Relaxed structures: BiTaO4

In BiTaO4, every Bi atom was replaced by As, In or Sb. Each began in the structure of BiTaO4, and the atoms and the lattice relaxed within its symmetry.

BiTaO4 (I41/a), relaxed in r2SCAN (our DFT code):
{"group": "I4_1/a", "origin": 2, "cell": {"a": 5.324, "c": 11.322}, "sites": [["Bi", "4b", 0, 0.25, 0.625], ["O", "16f", 0.1718, 0.0073, 0.2137], ["Ta", "4a", 0, 0.25, 0.125]]}

BiTaO4 (I41/a), relaxed in HISS (our DFT code):
{"group": "I4_1/a", "origin": 2, "cell": {"a": 5.3, "c": 11.234}, "sites": [["Bi", "4b", 0, 0.25, 0.625], ["O", "16f", 0.1727, 0.008, 0.2137], ["Ta", "4a", 0, 0.25, 0.125]]}

BiTaO4 (I41/a), relaxed in WC (SIESTA):
{"group": "I4_1/a", "origin": 2, "cell": {"a": 5.338, "c": 11.281}, "sites": [["Bi", "4b", 0, 0.25, 0.625], ["O", "16f", 0.1752, 0.0106, 0.2153], ["Ta", "4a", 0, 0.25, 0.125]]}

AsTaO4 (I41/a), unstable to distortion according to a learned potential, relaxed in r2SCAN (our DFT code):
{"group": "I4_1/a", "origin": 2, "cell": {"a": 5.028, "c": 10.592}, "sites": [["As", "4b", 0, 0.25, 0.625], ["O", "16f", 0.2141, 0.0044, 0.2166], ["Ta", "4a", 0, 0.25, 0.125]]}

AsTaO4 (I41/a), unstable to distortion according to a learned potential, relaxed in PBEsol (our DFT code):
{"group": "I4_1/a", "origin": 2, "cell": {"a": 5.019, "c": 10.426}, "sites": [["As", "4b", 0, 0.25, 0.625], ["O", "16f", 0.2137, 0.0045, 0.2203], ["Ta", "4a", 0, 0.25, 0.125]]}

AsTaO4 (I41/a), unstable to distortion according to a learned potential, relaxed in HSE06 (our DFT code):
{"group": "I4_1/a", "origin": 2, "cell": {"a": 5.018, "c": 10.548}, "sites": [["As", "4b", 0, 0.25, 0.625], ["O", "16f", 0.2119, 0.0034, 0.2169], ["Ta", "4a", 0, 0.25, 0.125]]}

AsTaO4 (I41/a), unstable to distortion according to a learned potential, relaxed in HISS (our DFT code):
{"group": "I4_1/a", "origin": 2, "cell": {"a": 4.996, "c": 10.478}, "sites": [["As", "4b", 0, 0.25, 0.625], ["O", "16f", 0.2163, 0.0052, 0.2168], ["Ta", "4a", 0, 0.25, 0.125]]}

InTaO4 (I41/a), unstable to distortion according to a learned potential, relaxed in r2SCAN (our DFT code):
{"group": "I4_1/a", "origin": 2, "cell": {"a": 5.052, "c": 10.765}, "sites": [["In", "4b", 0, 0.25, 0.625], ["O", "16f", 0.2059, 0.0022, 0.2146], ["Ta", "4a", 0, 0.25, 0.125]]}

InTaO4 (I41/a), unstable to distortion according to a learned potential, relaxed in PBEsol (our DFT code):
{"group": "I4_1/a", "origin": 2, "cell": {"a": 5.047, "c": 10.697}, "sites": [["In", "4b", 0, 0.25, 0.625], ["O", "16f", 0.2107, 0.0046, 0.2158], ["Ta", "4a", 0, 0.25, 0.125]]}

InTaO4 (I41/a), unstable to distortion according to a learned potential, relaxed in HSE06 (our DFT code):
{"group": "I4_1/a", "origin": 2, "cell": {"a": 5.038, "c": 10.82}, "sites": [["In", "4b", 0, 0.25, 0.625], ["O", "16f", 0.2116, 0.0042, 0.2127], ["Ta", "4a", 0, 0.25, 0.125]]}

InTaO4 (I41/a), unstable to distortion according to a learned potential, relaxed in HISS (our DFT code):
{"group": "I4_1/a", "origin": 2, "cell": {"a": 5.011, "c": 10.742}, "sites": [["In", "4b", 0, 0.25, 0.625], ["O", "16f", 0.2182, 0.0067, 0.2124], ["Ta", "4a", 0, 0.25, 0.125]]}

SbTaO4 (I41/a), unstable to distortion according to a learned potential, relaxed in PBEsol (our DFT code):
{"group": "I4_1/a", "origin": 2, "cell": {"a": 5.231, "c": 10.966}, "sites": [["O", "16f", 0.1841, 0.0071, 0.217], ["Sb", "4b", 0, 0.25, 0.625], ["Ta", "4a", 0, 0.25, 0.125]]}

SbTaO4 (I41/a), unstable to distortion according to a learned potential, relaxed in HSE06 (our DFT code):
{"group": "I4_1/a", "origin": 2, "cell": {"a": 5.241, "c": 11.073}, "sites": [["O", "16f", 0.1792, 0.0052, 0.215], ["Sb", "4b", 0, 0.25, 0.625], ["Ta", "4a", 0, 0.25, 0.125]]}

SbTaO4 (I41/a), unstable to distortion according to a learned potential, relaxed in HISS (our DFT code):
{"group": "I4_1/a", "origin": 2, "cell": {"a": 5.222, "c": 10.988}, "sites": [["O", "16f", 0.1812, 0.0066, 0.2155], ["Sb", "4b", 0, 0.25, 0.625], ["Ta", "4a", 0, 0.25, 0.125]]}

SbTaO4 (I41/a), unstable to distortion according to a learned potential, relaxed in WC (SIESTA):
{"group": "I4_1/a", "origin": 2, "cell": {"a": 5.26, "c": 10.999}, "sites": [["O", "16f", 0.184, 0.0093, 0.2177], ["Sb", "4b", 0, 0.25, 0.625], ["Ta", "4a", 0, 0.25, 0.125]]}

InTaO4 (I41/a), held on the lattice of BiTaO4, relaxed in r2SCAN (our DFT code):
{"group": "I4_1/a", "origin": 2, "cell": {"a": 5.324, "c": 11.323}, "sites": [["In", "4b", 0, 0.25, 0.625], ["O", "16f", 0.1857, 0.4988, 0.7925], ["Ta", "4a", 0, 0.25, 0.125]]}

InTaO4 (I41/a), held on the lattice of BiTaO4, relaxed in PBEsol (our DFT code):
{"group": "I4_1/a", "origin": 2, "cell": {"a": 5.311, "c": 11.231}, "sites": [["In", "4b", 0, 0.25, 0.625], ["O", "16f", 0.1834, 0.4989, 0.7899], ["Ta", "4a", 0, 0.25, 0.125]]}

InTaO4 (I41/a), held on the lattice of BiTaO4, relaxed in HSE06 (our DFT code):
{"group": "I4_1/a", "origin": 2, "cell": {"a": 5.32, "c": 11.327}, "sites": [["In", "4b", 0, 0.25, 0.625], ["O", "16f", 0.1928, 0.0011, 0.205], ["Ta", "4a", 0, 0.25, 0.125]]}

InTaO4 (I41/a), held on the lattice of BiTaO4, relaxed in HISS (our DFT code):
{"group": "I4_1/a", "origin": 2, "cell": {"a": 5.3, "c": 11.235}, "sites": [["In", "4b", 0, 0.25, 0.625], ["O", "16f", 0.2003, 0.0035, 0.2037], ["Ta", "4a", 0, 0.25, 0.125]]}
